Relaxed structures: MnCo2Si

In MnCo2Si, every Co atom was replaced by Fe or Ni. Each began in the structure of MnCo2Si, and the atoms and the lattice relaxed within its symmetry.

MnFe2Si (Fm-3m), spin-polarized, relaxed in PBE (GPAW):
{"group": "Fm-3m", "cell": {"a": 5.6}, "sites": [["Fe", "8c", 0.25, 0.25, 0.25], ["Mn", "4a", 0, 0, 0], ["Si", "4b", 0, 0, 0.5]]}

MnNi2Si (Fm-3m), spin-polarized, relaxed in PBEsol (VASP):
{"group": "Fm-3m", "cell": {"a": 5.621}, "sites": [["Mn", "4a", 0, 0, 0], ["Ni", "8c", 0.25, 0.25, 0.25], ["Si", "4b", 0, 0, 0.5]]}

MnNi2Si (Fm-3m), spin-polarized, relaxed in r2SCAN (VASP):
{"group": "Fm-3m", "cell": {"a": 5.665}, "sites": [["Mn", "4a", 0, 0, 0], ["Ni", "8c", 0.25, 0.25, 0.25], ["Si", "4b", 0, 0, 0.5]]}
